Relaxed structures: CsRb2InBr4

In CsRb2InBr4, a fraction x of the Br atoms was replaced by Cl. Every composition used one cell of 8 atoms with 4 of these sites, and the atoms and the lattice relaxed.

CsRb2InBr4 (P2/m), relaxed in vdW-DF-cx (VASP):
{"group": "P2/m", "cell": {"a": 8.427, "b": 4.88, "c": 8.439, "beta": 109.45}, "sites": [["Br", "2m", 0.2626, 0, 0.7528], ["Br", "2n", 0.2652, 0.5, 0.2552], ["Cs", "1a", 0, 0, 0], ["In", "1e", 0.5, 0.5, 0], ["Rb", "1f", 0, 0.5, 0.5], ["Rb", "1g", 0.5, 0, 0.5]]}

CsRb2InBr4 (P2/m), relaxed in r2SCAN+rVV10 (our DFT code):
{"group": "P2/m", "cell": {"a": 8.391, "b": 4.86, "c": 8.448, "beta": 109.36}, "sites": [["Br", "2m", 0.2617, 0, 0.7507], ["Br", "2n", 0.2655, 0.5, 0.2573], ["Cs", "1a", 0, 0, 0], ["In", "1e", 0.5, 0.5, 0], ["Rb", "1f", 0, 0.5, 0.5], ["Rb", "1g", 0.5, 0, 0.5]]}

CsRb2InBr4 (P2/m), relaxed in SCAN+rVV10 (VASP):
{"group": "P2/m", "cell": {"a": 8.406, "b": 4.849, "c": 8.453, "beta": 109.26}, "sites": [["Br", "2m", 0.2612, 0, 0.75], ["Br", "2n", 0.2657, 0.5, 0.2571], ["Cs", "1a", 0, 0, 0], ["In", "1e", 0.5, 0.5, 0], ["Rb", "1f", 0, 0.5, 0.5], ["Rb", "1g", 0.5, 0, 0.5]]}

CsRb2InBr4 (P2/m), relaxed in HSE06 (VASP):
{"group": "P2/m", "cell": {"a": 8.574, "b": 4.962, "c": 8.584, "beta": 109.44}, "sites": [["Br", "2m", 0.2606, 0, 0.7512], ["Br", "2n", 0.2639, 0.5, 0.2556], ["Cs", "1a", 0, 0, 0], ["In", "1e", 0.5, 0.5, 0], ["Rb", "1f", 0, 0.5, 0.5], ["Rb", "1g", 0.5, 0, 0.5]]}

CsRb2InBr4 (P2/m), relaxed in LDA (SIESTA):
{"group": "P2/m", "cell": {"a": 8.131, "b": 4.718, "c": 8.164, "beta": 109.47}, "sites": [["Br", "2m", 0.2623, 0, 0.7517], ["Br", "2n", 0.2656, 0.5, 0.2563], ["Cs", "1a", 0, 0, 0], ["In", "1e", 0.5, 0.5, 0], ["Rb", "1f", 0, 0.5, 0.5], ["Rb", "1g", 0.5, 0, 0.5]]}

CsRb2InBr3Cl (Pm), relaxed in PBEsol (our DFT code):
{"group": "Pm", "cell": {"a": 8.274, "b": 4.826, "c": 8.295, "beta": 108.9}, "sites": [["Br", "1a", 0.7258, 0, 0.2342], ["Br", "1b", 0.272, 0.5, 0.261], ["Br", "1b", 0.7388, 0.5, 0.7534], ["Cl", "1a", 0.2456, 0, 0.7355], ["Cs", "1a", 0.0144, 0, 0.999], ["In", "1b", 0.4987, 0.5, 0.9982], ["Rb", "1a", 0.4982, 0, 0.5127], ["Rb", "1b", 0.0065, 0.5, 0.506]]}

CsRb2InBr3Cl (Pm), relaxed in r2SCAN+rVV10 (our DFT code):
{"group": "Pm", "cell": {"a": 8.255, "b": 4.838, "c": 8.362, "beta": 108.97}, "sites": [["Br", "1a", 0.7262, 0, 0.2345], ["Br", "1b", 0.2734, 0.5, 0.268], ["Br", "1b", 0.7398, 0.5, 0.755], ["Cl", "1a", 0.2439, 0, 0.7305], ["Cs", "1a", 0.0191, 0, 0.0013], ["In", "1b", 0.4942, 0.5, 0.9935], ["Rb", "1a", 0.5013, 0, 0.5139], ["Rb", "1b", 0.0022, 0.5, 0.5032]]}

CsRb2InBr3Cl (Pm), relaxed in SCAN+rVV10 (VASP):
{"group": "Pm", "cell": {"a": 8.283, "b": 4.824, "c": 8.363, "beta": 108.7}, "sites": [["Br", "1a", 0.7242, 0, 0.234], ["Br", "1b", 0.2755, 0.5, 0.2671], ["Br", "1b", 0.7421, 0.5, 0.7541], ["Cl", "1a", 0.2385, 0, 0.7261], ["Cs", "1a", 0.0196, 0, 0.0008], ["In", "1b", 0.4981, 0.5, 0.9995], ["Rb", "1a", 0.5003, 0, 0.5168], ["Rb", "1b", 0.0017, 0.5, 0.5017]]}

CsRb2InBr3Cl (Pm), relaxed in HSE06 (VASP):
{"group": "Pm", "cell": {"a": 8.469, "b": 4.936, "c": 8.485, "beta": 108.71}, "sites": [["Br", "1a", 0.7289, 0, 0.2375], ["Br", "1b", 0.2703, 0.5, 0.2596], ["Br", "1b", 0.7389, 0.5, 0.751], ["Cl", "1a", 0.2398, 0, 0.7298], ["Cs", "1a", 0.0134, 0, 0.9968], ["In", "1b", 0.5047, 0.5, 0.0053], ["Rb", "1a", 0.4961, 0, 0.5128], ["Rb", "1b", 0.0079, 0.5, 0.5072]]}

CsRb2InBr3Cl (Pm), relaxed in LDA (SIESTA):
{"group": "Pm", "cell": {"a": 8.02, "b": 4.691, "c": 8.079, "beta": 109.24}, "sites": [["Br", "1a", 0.7302, 0, 0.24], ["Br", "1b", 0.2711, 0.5, 0.2622], ["Br", "1b", 0.7384, 0.5, 0.7496], ["Cl", "1a", 0.252, 0, 0.7411], ["Cs", "1a", 0.012, 0, 0.9992], ["In", "1b", 0.4926, 0.5, 0.9924], ["Rb", "1a", 0.4985, 0, 0.5105], ["Rb", "1b", 0.0053, 0.5, 0.505]]}

CsRb2InBr2Cl2 (P2/m), unstable to distortion according to a learned potential, relaxed in PBEsol (our DFT code):
{"group": "P2/m", "cell": {"a": 8.191, "b": 4.79, "c": 8.204, "beta": 108.67}, "sites": [["Br", "2n", 0.2667, 0.5, 0.2544], ["Cl", "2m", 0.2596, 0, 0.7505], ["Cs", "1a", 0, 0, 0], ["In", "1e", 0.5, 0.5, 0], ["Rb", "1f", 0, 0.5, 0.5], ["Rb", "1g", 0.5, 0, 0.5]]}

CsRb2InBr2Cl2 (P2/m), unstable to distortion according to a learned potential, relaxed in vdW-DF-cx (VASP):
{"group": "P2/m", "cell": {"a": 8.24, "b": 4.817, "c": 8.252, "beta": 108.75}, "sites": [["Br", "2n", 0.2663, 0.5, 0.2551], ["Cl", "2m", 0.2587, 0, 0.7492], ["Cs", "1a", 0, 0, 0], ["In", "1e", 0.5, 0.5, 0], ["Rb", "1f", 0, 0.5, 0.5], ["Rb", "1g", 0.5, 0, 0.5]]}

CsRb2InBr2Cl2 (P2/m), unstable to distortion according to a learned potential, relaxed in r2SCAN+rVV10 (our DFT code):
{"group": "P2/m", "cell": {"a": 8.203, "b": 4.797, "c": 8.259, "beta": 108.63}, "sites": [["Br", "2n", 0.2672, 0.5, 0.2567], ["Cl", "2m", 0.2576, 0, 0.7468], ["Cs", "1a", 0, 0, 0], ["In", "1e", 0.5, 0.5, 0], ["Rb", "1f", 0, 0.5, 0.5], ["Rb", "1g", 0.5, 0, 0.5]]}

CsRb2InBr2Cl2 (P2/m), unstable to distortion according to a learned potential, relaxed in SCAN+rVV10 (VASP):
{"group": "P2/m", "cell": {"a": 8.21, "b": 4.785, "c": 8.268, "beta": 108.46}, "sites": [["Br", "2n", 0.2668, 0.5, 0.2568], ["Cl", "2m", 0.2579, 0, 0.7466], ["Cs", "1a", 0, 0, 0], ["In", "1e", 0.5, 0.5, 0], ["Rb", "1f", 0, 0.5, 0.5], ["Rb", "1g", 0.5, 0, 0.5]]}

CsRb2InBr2Cl2 (P2/m), unstable to distortion according to a learned potential, relaxed in HSE06 (VASP):
{"group": "P2/m", "cell": {"a": 8.37, "b": 4.899, "c": 8.38, "beta": 108.58}, "sites": [["Br", "2n", 0.266, 0.5, 0.2547], ["Cl", "2m", 0.2557, 0, 0.7466], ["Cs", "1a", 0, 0, 0], ["In", "1e", 0.5, 0.5, 0], ["Rb", "1f", 0, 0.5, 0.5], ["Rb", "1g", 0.5, 0, 0.5]]}

CsRb2InBr2Cl2 (P2/m), unstable to distortion according to a learned potential, relaxed in LDA (SIESTA):
{"group": "P2/m", "cell": {"a": 7.947, "b": 4.653, "c": 7.996, "beta": 108.9}, "sites": [["Br", "2n", 0.2664, 0.5, 0.2569], ["Cl", "2m", 0.2594, 0, 0.7495], ["Cs", "1a", 0, 0, 0], ["In", "1e", 0.5, 0.5, 0], ["Rb", "1f", 0, 0.5, 0.5], ["Rb", "1g", 0.5, 0, 0.5]]}

CsRb2InBrCl3 (Pm), unstable to distortion according to a learned potential, relaxed in PBEsol (our DFT code):
{"group": "Pm", "cell": {"a": 8.113, "b": 4.705, "c": 8.146, "beta": 109.1}, "sites": [["Br", "1b", 0.73, 0.5, 0.752], ["Cl", "1a", 0.2613, 0, 0.7468], ["Cl", "1a", 0.74, 0, 0.2444], ["Cl", "1b", 0.2589, 0.5, 0.2652], ["Cs", "1a", 0.016, 0, 0.0099], ["In", "1b", 0.5006, 0.5, 0.9966], ["Rb", "1a", 0.4919, 0, 0.4876], ["Rb", "1b", 0.0013, 0.5, 0.4976]]}

CsRb2InBrCl3 (Pm), unstable to distortion according to a learned potential, relaxed in r2SCAN+rVV10 (our DFT code):
{"group": "Pm", "cell": {"a": 8.099, "b": 4.711, "c": 8.225, "beta": 109.15}, "sites": [["Br", "1b", 0.7295, 0.5, 0.7552], ["Cl", "1a", 0.2585, 0, 0.7388], ["Cl", "1a", 0.7399, 0, 0.2422], ["Cl", "1b", 0.2585, 0.5, 0.2743], ["Cs", "1a", 0.0231, 0, 0.012], ["In", "1b", 0.4986, 0.5, 0.9929], ["Rb", "1a", 0.4947, 0, 0.4877], ["Rb", "1b", 0.9972, 0.5, 0.4969]]}

CsRb2InBrCl3 (Pm), unstable to distortion according to a learned potential, relaxed in HSE06 (VASP):
{"group": "Pm", "cell": {"a": 8.298, "b": 4.809, "c": 8.329, "beta": 109.12}, "sites": [["Br", "1b", 0.7305, 0.5, 0.7513], ["Cl", "1a", 0.2592, 0, 0.7454], ["Cl", "1a", 0.7437, 0, 0.2488], ["Cl", "1b", 0.2563, 0.5, 0.2667], ["Cs", "1a", 0.0159, 0, 0.0108], ["In", "1b", 0.5024, 0.5, 0.9928], ["Rb", "1a", 0.4909, 0, 0.4866], ["Rb", "1b", 0.0011, 0.5, 0.4976]]}

CsRb2InBrCl3 (Pm), unstable to distortion according to a learned potential, relaxed in LDA (SIESTA):
{"group": "Pm", "cell": {"a": 7.873, "b": 4.581, "c": 7.922, "beta": 109.21}, "sites": [["Br", "1b", 0.7312, 0.5, 0.7479], ["Cl", "1a", 0.2606, 0, 0.7462], ["Cl", "1a", 0.7408, 0, 0.2468], ["Cl", "1b", 0.2615, 0.5, 0.2631], ["Cs", "1a", 0.0137, 0, 0.0088], ["In", "1b", 0.4976, 0.5, 0.0008], ["Rb", "1a", 0.4925, 0, 0.4886], ["Rb", "1b", 0.0022, 0.5, 0.4977]]}

CsRb2InCl4 (P2/m), relaxed in PBEsol (our DFT code):
{"group": "P2/m", "cell": {"a": 8.031, "b": 4.65, "c": 8.05, "beta": 109.4}, "sites": [["Cl", "2m", 0.2608, 0, 0.7508], ["Cl", "2n", 0.2649, 0.5, 0.2559], ["Cs", "1a", 0, 0, 0], ["In", "1e", 0.5, 0.5, 0], ["Rb", "1f", 0, 0.5, 0.5], ["Rb", "1g", 0.5, 0, 0.5]]}

CsRb2InCl4 (P2/m), relaxed in vdW-DF-cx (VASP):
{"group": "P2/m", "cell": {"a": 8.073, "b": 4.675, "c": 8.093, "beta": 109.43}, "sites": [["Cl", "2m", 0.2602, 0, 0.75], ["Cl", "2n", 0.2645, 0.5, 0.2568], ["Cs", "1a", 0, 0, 0], ["In", "1e", 0.5, 0.5, 0], ["Rb", "1f", 0, 0.5, 0.5], ["Rb", "1g", 0.5, 0, 0.5]]}

CsRb2InCl4 (P2/m), relaxed in r2SCAN+rVV10 (our DFT code):
{"group": "P2/m", "cell": {"a": 8.038, "b": 4.659, "c": 8.102, "beta": 109.34}, "sites": [["Cl", "2m", 0.2598, 0, 0.7483], ["Cl", "2n", 0.265, 0.5, 0.2588], ["Cs", "1a", 0, 0, 0], ["In", "1e", 0.5, 0.5, 0], ["Rb", "1f", 0, 0.5, 0.5], ["Rb", "1g", 0.5, 0, 0.5]]}

CsRb2InCl4 (P2/m), relaxed in SCAN+rVV10 (VASP):
{"group": "P2/m", "cell": {"a": 8.027, "b": 4.686, "c": 8.086, "beta": 109.61}, "sites": [["Cl", "2m", 0.2606, 0, 0.7489], ["Cl", "2n", 0.2644, 0.5, 0.2596], ["Cs", "1a", 0, 0, 0], ["In", "1e", 0.5, 0.5, 0], ["Rb", "1f", 0, 0.5, 0.5], ["Rb", "1g", 0.5, 0, 0.5]]}

CsRb2InCl4 (P2/m), relaxed in HSE06 (VASP):
{"group": "P2/m", "cell": {"a": 8.206, "b": 4.749, "c": 8.223, "beta": 109.4}, "sites": [["Cl", "2m", 0.2587, 0, 0.7487], ["Cl", "2n", 0.2632, 0.5, 0.2571], ["Cs", "1a", 0, 0, 0], ["In", "1e", 0.5, 0.5, 0], ["Rb", "1f", 0, 0.5, 0.5], ["Rb", "1g", 0.5, 0, 0.5]]}

CsRb2InCl4 (P2/m), relaxed in LDA (SIESTA):
{"group": "P2/m", "cell": {"a": 7.802, "b": 4.528, "c": 7.841, "beta": 109.5}, "sites": [["Cl", "2m", 0.2602, 0, 0.7493], ["Cl", "2n", 0.2647, 0.5, 0.2576], ["Cs", "1a", 0, 0, 0], ["In", "1e", 0.5, 0.5, 0], ["Rb", "1f", 0, 0.5, 0.5], ["Rb", "1g", 0.5, 0, 0.5]]}
